Relaxed structures: NbSe2

A second layer was laid on a sheet of NbSe2, in different stackings. The atoms and the in-plane lattice relaxed, and the threefold axis kept the layers from sliding.

A sheet of NbSe2, two layers, parallel, Se over Se, relaxed in LDA (VASP):
6
Lattice="3.4081 0 0 -1.704 2.9515 0 0 0 23.4314" pbc="T T F"
Se 0 0 6.682
Nb 0 1.968 8.365
Se 0 0 10.025
Se 0 0 13.406
Nb 0 1.968 15.067
Se 0 0 16.75

A sheet of NbSe2, two layers, turned 180°, Se over Nb, relaxed in LDA (VASP):
6
Lattice="3.4065 0 0 -1.7033 2.9501 0 0 0 22.7314" pbc="T T F"
Se 0 0 6.536
Nb 0 1.967 8.213
Se 0 0 9.883
Se 0 1.967 12.848
Nb 0 0 14.518
Se 0 1.967 16.196

A sheet of NbSe2, two layers, turned 180°, Se over Se, relaxed in LDA (VASP):
6
Lattice="3.4082 0 0 -1.7041 2.9516 0 0 0 23.4314" pbc="T T F"
Se 0 0 6.676
Nb 0 1.968 8.356
Se 0 0 10.019
Se 0 0 13.412
Nb 1.704 0.984 15.075
Se 0 0 16.756

A sheet of NbSe2, two layers, turned 180°, Se over a hollow, relaxed in LDA (VASP):
6
Lattice="3.4064 0 0 -1.7032 2.95 0 0 0 22.7314" pbc="T T F"
Se 0 0 6.661
Nb 0 1.967 8.347
Se 0 0 10.008
Se 1.703 0.983 12.723
Nb 0 1.967 14.384
Se 1.703 0.983 16.07
